Relaxed structures: MgCdTe2

Biaxial strain was applied to MgCdTe2 in the (001) plane. Positive strain is tensile. The atoms and the rest of the lattice relaxed, so that the only stress is the imposed one.

MgCdTe2 (P-4m2), relaxed in LDA (GPAW):
{"group": "P-4m2", "cell": {"a": 4.519, "c": 6.348}, "sites": [["Cd", "1c", 0.5, 0.5, 0.5], ["Mg", "1a", 0, 0, 0], ["Te", "2g", 0, 0.5, 0.2476]]}

MgCdTe2 (P-4m2), relaxed in r2SCAN+D3(BJ) (VASP):
{"group": "P-4m2", "cell": {"a": 4.584, "c": 6.44}, "sites": [["Cd", "1c", 0.5, 0.5, 0.5], ["Mg", "1a", 0, 0, 0], ["Te", "2g", 0, 0.5, 0.2434]]}

MgCdTe2 (P-4m2), -1.5% biaxial strain in the (001) plane, relaxed in r2SCAN (VASP):
{"group": "P-4m2", "cell": {"a": 4.542, "c": 6.612}, "sites": [["Cd", "1c", 0.5, 0.5, 0.5], ["Mg", "1a", 0, 0, 0], ["Te", "2g", 0, 0.5, 0.244]]}

MgCdTe2 (P-4m2), -1.5% biaxial strain in the (001) plane, relaxed in PBEsol (VASP):
{"group": "P-4m2", "cell": {"a": 4.514, "c": 6.569}, "sites": [["Cd", "1c", 0.5, 0.5, 0.5], ["Mg", "1a", 0, 0, 0], ["Te", "2g", 0, 0.5, 0.2464]]}

MgCdTe2 (P-4m2), -1.5% biaxial strain in the (001) plane, relaxed in LDA (GPAW):
{"group": "P-4m2", "cell": {"a": 4.452, "c": 6.478}, "sites": [["Cd", "1c", 0.5, 0.5, 0.5], ["Mg", "1a", 0, 0, 0], ["Te", "2g", 0, 0.5, 0.2479]]}

MgCdTe2 (P-4m2), -1.5% biaxial strain in the (001) plane, relaxed in r2SCAN+D3(BJ) (VASP):
{"group": "P-4m2", "cell": {"a": 4.516, "c": 6.573}, "sites": [["Cd", "1c", 0.5, 0.5, 0.5], ["Mg", "1a", 0, 0, 0], ["Te", "2g", 0, 0.5, 0.2438]]}

MgCdTe2 (P-4m2), +1.5% biaxial strain in the (001) plane, relaxed in r2SCAN (VASP):
{"group": "P-4m2", "cell": {"a": 4.681, "c": 6.348}, "sites": [["Cd", "1c", 0.5, 0.5, 0.5], ["Mg", "1a", 0, 0, 0], ["Te", "2g", 0, 0.5, 0.2433]]}

MgCdTe2 (P-4m2), +1.5% biaxial strain in the (001) plane, relaxed in PBEsol (VASP):
{"group": "P-4m2", "cell": {"a": 4.651, "c": 6.3}, "sites": [["Cd", "1c", 0.5, 0.5, 0.5], ["Mg", "1a", 0, 0, 0], ["Te", "2g", 0, 0.5, 0.2457]]}

MgCdTe2 (P-4m2), +1.5% biaxial strain in the (001) plane, relaxed in LDA (GPAW):
{"group": "P-4m2", "cell": {"a": 4.588, "c": 6.211}, "sites": [["Cd", "1c", 0.5, 0.5, 0.5], ["Mg", "1a", 0, 0, 0], ["Te", "2g", 0, 0.5, 0.2472]]}

MgCdTe2 (P-4m2), +1.5% biaxial strain in the (001) plane, relaxed in r2SCAN+D3(BJ) (VASP):
{"group": "P-4m2", "cell": {"a": 4.653, "c": 6.302}, "sites": [["Cd", "1c", 0.5, 0.5, 0.5], ["Mg", "1a", 0, 0, 0], ["Te", "2g", 0, 0.5, 0.243]]}

MgCdTe2 (P-4m2), +3% biaxial strain in the (001) plane, relaxed in r2SCAN (VASP):
{"group": "P-4m2", "cell": {"a": 4.75, "c": 6.207}, "sites": [["Cd", "1c", 0.5, 0.5, 0.5], ["Mg", "1a", 0, 0, 0], ["Te", "2g", 0, 0.5, 0.2429]]}

MgCdTe2 (P-4m2), +3% biaxial strain in the (001) plane, relaxed in PBEsol (VASP):
{"group": "P-4m2", "cell": {"a": 4.72, "c": 6.156}, "sites": [["Cd", "1c", 0.5, 0.5, 0.5], ["Mg", "1a", 0, 0, 0], ["Te", "2g", 0, 0.5, 0.2452]]}

MgCdTe2 (P-4m2), +3% biaxial strain in the (001) plane, relaxed in LDA (GPAW):
{"group": "P-4m2", "cell": {"a": 4.656, "c": 6.07}, "sites": [["Cd", "1c", 0.5, 0.5, 0.5], ["Mg", "1a", 0, 0, 0], ["Te", "2g", 0, 0.5, 0.2468]]}

MgCdTe2 (P-4m2), +3% biaxial strain in the (001) plane, relaxed in r2SCAN+D3(BJ) (VASP):
{"group": "P-4m2", "cell": {"a": 4.722, "c": 6.156}, "sites": [["Cd", "1c", 0.5, 0.5, 0.5], ["Mg", "1a", 0, 0, 0], ["Te", "2g", 0, 0.5, 0.2425]]}

MgCdTe2 (P-4m2), +3% biaxial strain in the (001) plane, other dimensions held, relaxed in r2SCAN (VASP):
{"group": "P-4m2", "cell": {"a": 4.75, "c": 6.483}, "sites": [["Cd", "1c", 0.5, 0.5, 0.5], ["Mg", "1a", 0, 0, 0], ["Te", "2g", 0, 0.5, 0.2441]]}

MgCdTe2 (P-4m2), +3% biaxial strain in the (001) plane, other dimensions held, relaxed in PBEsol (VASP):
{"group": "P-4m2", "cell": {"a": 4.72, "c": 6.437}, "sites": [["Cd", "1c", 0.5, 0.5, 0.5], ["Mg", "1a", 0, 0, 0], ["Te", "2g", 0, 0.5, 0.2468]]}

MgCdTe2 (P-4m2), +3% biaxial strain in the (001) plane, other dimensions held, relaxed in LDA (GPAW):
{"group": "P-4m2", "cell": {"a": 4.656, "c": 6.349}, "sites": [["Cd", "1c", 0.5, 0.5, 0.5], ["Mg", "1a", 0, 0, 0], ["Te", "2g", 0, 0.5, 0.2485]]}

MgCdTe2 (P-4m2), +3% biaxial strain in the (001) plane, other dimensions held, relaxed in r2SCAN+D3(BJ) (VASP):
{"group": "P-4m2", "cell": {"a": 4.722, "c": 6.44}, "sites": [["Cd", "1c", 0.5, 0.5, 0.5], ["Mg", "1a", 0, 0, 0], ["Te", "2g", 0, 0.5, 0.2439]]}
